Monoclinic NaCoZr2H11 from first principles

NaCoZr2H11 was modelled from NaCoZr2F11 (C2/m) by replacing F by H.

VASP relaxed the cell in PBE, with PBE PAW potentials (H, Na_pv, Co, Zr_sv), a 520 eV cutoff, Gaussian smearing of 0.1 eV.

Computing times, on virtual CPUs of a shared server
Method | k-points | One run
PBE (VASP) | 7×7×5 | not given
SCAN (GPAW) | 7×7×5 | 6.7 min on 6 CPUs
One run is the wall time to compute the 15-atom cell from scratch, at fixed geometry with those k-points, plus any analysis of its bands, orbitals and charges, which differs between methods.

An atom moved by 1.2 Å as the cell relaxed, so its bonds may not be those that it was built with. A machine-learned potential finds that this structure, once disturbed, distorts and gains at least 102 meV per atom. The density of states is a broadened average over interpolated bands, and can be 20% or more from the value at the Fermi level itself. The properties listed below are for a state with no moment on Co.

The crystal is monoclinic (C2/m). Its primitive cell in POSCAR format:
NaCoZr2H11
1.0
3.953 -3.0693 -0.0845
3.953 3.0693 -0.0845
-3.0982 0 5.6396
H Na Co Zr
11 1 1 2
Direct
0.0544 0.7104 0.5721
0.9456 0.2896 0.4279
0.3276 0.3276 0.1553
0.3391 0.6609 0
0.8355 0.8355 0.2352
0.6609 0.3391 0
0.2896 0.9456 0.4279
0.7104 0.0544 0.5721
0.6724 0.6724 0.8447
0.1645 0.1645 0.7648
0.5 0.5 0.5
0 0 0
0 0 0.5
0.6071 0.6071 0.3087
0.3929 0.3929 0.6913

Property | PBE
Formation energy (eV/atom) | −0.105
Volume per atom (Å³) | 9.02
Density of states within 0.4 eV of E_F (states/eV per atom) | 0.16

It has no band gap in PBE, and the states at the Fermi level are mainly Co d and Zr d. Local-orbital LDA in the program CP2K disagrees on the formation energy, giving −0.303 eV/atom.